Relaxed structures: ScVO4

In ScVO4, one V atom in 10 was replaced by Li or Cu. All runs used one cell of 60 atoms, in which the atoms and the lattice relaxed.

ScVO4 (I41/a), relaxed in r2SCANh:
{"group": "I4_1/a", "origin": 2, "cell": {"a": 4.838, "c": 10.602}, "sites": [["O", "16f", 0.161, 0.4893, 0.293], ["Sc", "4a", 0, 0.25, 0.125], ["V", "4b", 0, 0.25, 0.625]]}

Li substituting for V in ScVO4 (I41/a), 1 in 10, spin-polarized, relaxed in HSE06:
{"group": "I-4", "cell": {"a": 10.884, "c": 10.605}, "sites": [["Li", "2c", 0, 0.5, 0.25], ["O", "8g", 0.01, 0.3461, 0.3346], ["O", "8g", 0.0159, 0.8677, 0.4167], ["O", "8g", 0.0353, 0.3147, 0.0824], ["O", "8g", 0.0374, 0.8097, 0.6677], ["O", "8g", 0.0624, 0.3904, 0.583], ["O", "8g", 0.0653, 0.8893, 0.1696], ["O", "8g", 0.0888, 0.8375, 0.9216], ["O", "8g", 0.09, 0.3319, 0.8322], ["O", "8g", 0.2029, 0.2706, 0.4145], ["O", "8g", 0.2126, 0.7633, 0.3344], ["Sc", "2a", 0, 0, 0], ["Sc", "2d", 0, 0.5, 0.75], ["Sc", "8g", 0.0989, 0.7032, 0.4991], ["Sc", "8g", 0.0998, 0.1964, 0.2479], ["V", "2b", 0, 0, 0.5], ["V", "8g", 0.0967, 0.6986, 0.9989], ["V", "8g", 0.1004, 0.199, 0.747]]}

Li substituting for V in ScVO4 (I41/a), 1 in 10, spin-polarized, relaxed in PBEsol:
{"group": "I-4", "cell": {"a": 10.873, "c": 10.514}, "sites": [["Li", "2c", 0, 0.5, 0.25], ["O", "8g", 0.0162, 0.8676, 0.4139], ["O", "8g", 0.0193, 0.347, 0.3406], ["O", "8g", 0.0381, 0.8097, 0.6666], ["O", "8g", 0.04, 0.3164, 0.0855], ["O", "8g", 0.0629, 0.3907, 0.5873], ["O", "8g", 0.0632, 0.8886, 0.1665], ["O", "8g", 0.0876, 0.8358, 0.9217], ["O", "8g", 0.0908, 0.3322, 0.836], ["O", "8g", 0.2032, 0.2699, 0.4133], ["O", "8g", 0.2121, 0.7631, 0.3349], ["Sc", "2a", 0, 0, 0], ["Sc", "2d", 0, 0.5, 0.75], ["Sc", "8g", 0.0946, 0.7027, 0.4956], ["Sc", "8g", 0.0994, 0.1989, 0.2486], ["V", "2b", 0, 0, 0.5], ["V", "8g", 0.0939, 0.6968, 0.0005], ["V", "8g", 0.1001, 0.1985, 0.7483]]}

Li substituting for V in ScVO4 (I41/a), 1 in 10, spin-polarized, relaxed in r2SCAN:
{"group": "I-4", "cell": {"a": 10.907, "c": 10.582}, "sites": [["Li", "2c", 0, 0.5, 0.25], ["O", "8g", 0.0121, 0.3469, 0.3361], ["O", "8g", 0.0172, 0.8675, 0.4154], ["O", "8g", 0.0366, 0.3153, 0.0836], ["O", "8g", 0.0384, 0.8103, 0.667], ["O", "8g", 0.0619, 0.3897, 0.5843], ["O", "8g", 0.0646, 0.8886, 0.1683], ["O", "8g", 0.0882, 0.8378, 0.9211], ["O", "8g", 0.0892, 0.3322, 0.8336], ["O", "8g", 0.2032, 0.2698, 0.4142], ["O", "8g", 0.2132, 0.7626, 0.3348], ["Sc", "2a", 0, 0, 0], ["Sc", "2d", 0, 0.5, 0.75], ["Sc", "8g", 0.0986, 0.7028, 0.4984], ["Sc", "8g", 0.0993, 0.1975, 0.2482], ["V", "2b", 0, 0, 0.5], ["V", "8g", 0.0962, 0.6984, 0.9989], ["V", "8g", 0.1001, 0.1988, 0.7469]]}

Li substituting for V in ScVO4 (I41/a), 1 in 10, spin-polarized, relaxed in r2SCAN+D3(BJ)-ATM:
{"group": "I-4", "cell": {"a": 10.885, "c": 10.549}, "sites": [["Li", "2c", 0, 0.5, 0.25], ["O", "8g", 0.0123, 0.3474, 0.3363], ["O", "8g", 0.0176, 0.8674, 0.4151], ["O", "8g", 0.0365, 0.3154, 0.0839], ["O", "8g", 0.0386, 0.8104, 0.6667], ["O", "8g", 0.0617, 0.3895, 0.5847], ["O", "8g", 0.0646, 0.8885, 0.168], ["O", "8g", 0.0882, 0.838, 0.9208], ["O", "8g", 0.0889, 0.3322, 0.834], ["O", "8g", 0.2033, 0.2696, 0.4141], ["O", "8g", 0.2135, 0.7625, 0.3349], ["Sc", "2a", 0, 0, 0], ["Sc", "2d", 0, 0.5, 0.75], ["Sc", "8g", 0.0988, 0.7027, 0.4985], ["Sc", "8g", 0.0992, 0.1977, 0.2482], ["V", "2b", 0, 0, 0.5], ["V", "8g", 0.0962, 0.6984, 0.9987], ["V", "8g", 0.1, 0.1988, 0.7468]]}

Li substituting for V in ScVO4 (I41/a), 1 in 10, spin-polarized, relaxed in r2SCANh:
{"group": "I-4", "cell": {"a": 10.878, "c": 10.568}, "sites": [["Li", "2c", 0, 0.5, 0.25], ["O", "8g", 0.0106, 0.347, 0.3351], ["O", "8g", 0.0169, 0.8675, 0.4159], ["O", "8g", 0.0356, 0.3149, 0.083], ["O", "8g", 0.0381, 0.8102, 0.6672], ["O", "8g", 0.0619, 0.3897, 0.5838], ["O", "8g", 0.0651, 0.8888, 0.1689], ["O", "8g", 0.0885, 0.838, 0.9211], ["O", "8g", 0.0891, 0.332, 0.8332], ["O", "8g", 0.2033, 0.2702, 0.4143], ["O", "8g", 0.2133, 0.7629, 0.3348], ["Sc", "2a", 0, 0, 0], ["Sc", "2d", 0, 0.5, 0.75], ["Sc", "8g", 0.0993, 0.7028, 0.4991], ["Sc", "8g", 0.0995, 0.1969, 0.248], ["V", "2b", 0, 0, 0.5], ["V", "8g", 0.0965, 0.6986, 0.9985], ["V", "8g", 0.1002, 0.1989, 0.7468]]}

Cu substituting for V in ScVO4 (I41/a), 1 in 10, spin-polarized, relaxed in HSE06:
{"group": "I-4", "cell": {"a": 10.874, "c": 10.613}, "sites": [["Cu", "2c", 0, 0.5, 0.25], ["O", "8g", 0.0121, 0.8662, 0.4174], ["O", "8g", 0.0155, 0.3475, 0.3305], ["O", "8g", 0.0345, 0.8101, 0.668], ["O", "8g", 0.0376, 0.3143, 0.0818], ["O", "8g", 0.0634, 0.3899, 0.5798], ["O", "8g", 0.0643, 0.8887, 0.1676], ["O", "8g", 0.0874, 0.8349, 0.9204], ["O", "8g", 0.0899, 0.3357, 0.8309], ["O", "8g", 0.2089, 0.2665, 0.4156], ["O", "8g", 0.2119, 0.7647, 0.3333], ["Sc", "2a", 0, 0, 0], ["Sc", "2d", 0, 0.5, 0.75], ["Sc", "8g", 0.0978, 0.7025, 0.4971], ["Sc", "8g", 0.1012, 0.1954, 0.2474], ["V", "2b", 0, 0, 0.5], ["V", "8g", 0.098, 0.6986, 0.0017], ["V", "8g", 0.1008, 0.2, 0.7501]]}

Cu substituting for V in ScVO4 (I41/a), 1 in 10, spin-polarized, relaxed in PBEsol:
{"group": "I-4", "cell": {"a": 10.834, "c": 10.536}, "sites": [["Cu", "2c", 0, 0.5, 0.25], ["O", "8g", 0.0106, 0.8633, 0.4166], ["O", "8g", 0.0134, 0.3529, 0.327], ["O", "8g", 0.035, 0.8116, 0.6669], ["O", "8g", 0.0407, 0.3117, 0.0803], ["O", "8g", 0.0623, 0.8871, 0.1656], ["O", "8g", 0.0624, 0.389, 0.5786], ["O", "8g", 0.0861, 0.8355, 0.917], ["O", "8g", 0.0888, 0.3392, 0.8308], ["O", "8g", 0.213, 0.7654, 0.3358], ["O", "8g", 0.2135, 0.264, 0.4134], ["Sc", "2a", 0, 0, 0], ["Sc", "2d", 0, 0.5, 0.75], ["Sc", "8g", 0.0993, 0.7008, 0.4979], ["Sc", "8g", 0.1018, 0.1988, 0.247], ["V", "2b", 0, 0, 0.5], ["V", "8g", 0.0988, 0.6997, 0.0026], ["V", "8g", 0.1002, 0.2, 0.7514]]}

Cu substituting for V in ScVO4 (I41/a), 1 in 10, spin-polarized, relaxed in r2SCAN (doubtful: the run may have ended in a false, metastable or unconverged electronic or spin state):
{"group": "I-4", "cell": {"a": 10.862, "c": 10.614}, "sites": [["Cu", "2c", 0, 0.5, 0.25], ["O", "8g", 0.011, 0.8634, 0.4176], ["O", "8g", 0.0135, 0.3543, 0.3264], ["O", "8g", 0.0351, 0.812, 0.6678], ["O", "8g", 0.0399, 0.312, 0.0796], ["O", "8g", 0.0626, 0.3885, 0.5782], ["O", "8g", 0.0628, 0.8871, 0.1666], ["O", "8g", 0.0863, 0.8353, 0.918], ["O", "8g", 0.0883, 0.3385, 0.8302], ["O", "8g", 0.2131, 0.7656, 0.3349], ["O", "8g", 0.2134, 0.2644, 0.4145], ["Sc", "2a", 0, 0, 0], ["Sc", "2d", 0, 0.5, 0.75], ["Sc", "8g", 0.0999, 0.7009, 0.4987], ["Sc", "8g", 0.1016, 0.199, 0.2467], ["V", "2b", 0, 0, 0.5], ["V", "8g", 0.099, 0.6995, 0.0022], ["V", "8g", 0.1002, 0.1999, 0.751]]}

Cu substituting for V in ScVO4 (I41/a), 1 in 10, spin-polarized, relaxed in r2SCAN+D3(BJ)-ATM (doubtful):
{"group": "I-4", "cell": {"a": 10.855, "c": 10.582}, "sites": [["Cu", "2c", 0, 0.5, 0.25], ["O", "8g", 0.007, 0.352, 0.3313], ["O", "8g", 0.0147, 0.8648, 0.4167], ["O", "8g", 0.0367, 0.3122, 0.0801], ["O", "8g", 0.0383, 0.8117, 0.667], ["O", "8g", 0.0615, 0.3883, 0.5823], ["O", "8g", 0.0643, 0.8878, 0.1687], ["O", "8g", 0.0873, 0.335, 0.832], ["O", "8g", 0.0877, 0.8388, 0.9185], ["O", "8g", 0.2091, 0.2673, 0.4149], ["O", "8g", 0.215, 0.764, 0.3357], ["Sc", "2a", 0, 0, 0], ["Sc", "2d", 0, 0.5, 0.75], ["Sc", "8g", 0.0993, 0.199, 0.2481], ["Sc", "8g", 0.1006, 0.7008, 0.4997], ["V", "2b", 0, 0, 0.5], ["V", "8g", 0.0988, 0.6999, 0.998], ["V", "8g", 0.0995, 0.1996, 0.7476]]}

Cu substituting for V in ScVO4 (I41/a), 1 in 10, spin-polarized, relaxed in r2SCANh (doubtful):
{"group": "I-4", "cell": {"a": 10.852, "c": 10.598}, "sites": [["Cu", "2c", 0, 0.5, 0.25], ["O", "8g", 0.0064, 0.3509, 0.3305], ["O", "8g", 0.0145, 0.8655, 0.4171], ["O", "8g", 0.0365, 0.3123, 0.0796], ["O", "8g", 0.0379, 0.8111, 0.6674], ["O", "8g", 0.0618, 0.3888, 0.5817], ["O", "8g", 0.0648, 0.8881, 0.1691], ["O", "8g", 0.0879, 0.3344, 0.8316], ["O", "8g", 0.0881, 0.8384, 0.9191], ["O", "8g", 0.2077, 0.2684, 0.415], ["O", "8g", 0.2147, 0.7644, 0.3353], ["Sc", "2a", 0, 0, 0], ["Sc", "2d", 0, 0.5, 0.75], ["Sc", "8g", 0.0996, 0.1981, 0.2479], ["Sc", "8g", 0.1006, 0.7015, 0.5], ["V", "2b", 0, 0, 0.5], ["V", "8g", 0.0984, 0.6998, 0.998], ["V", "8g", 0.0997, 0.1996, 0.7476]]}
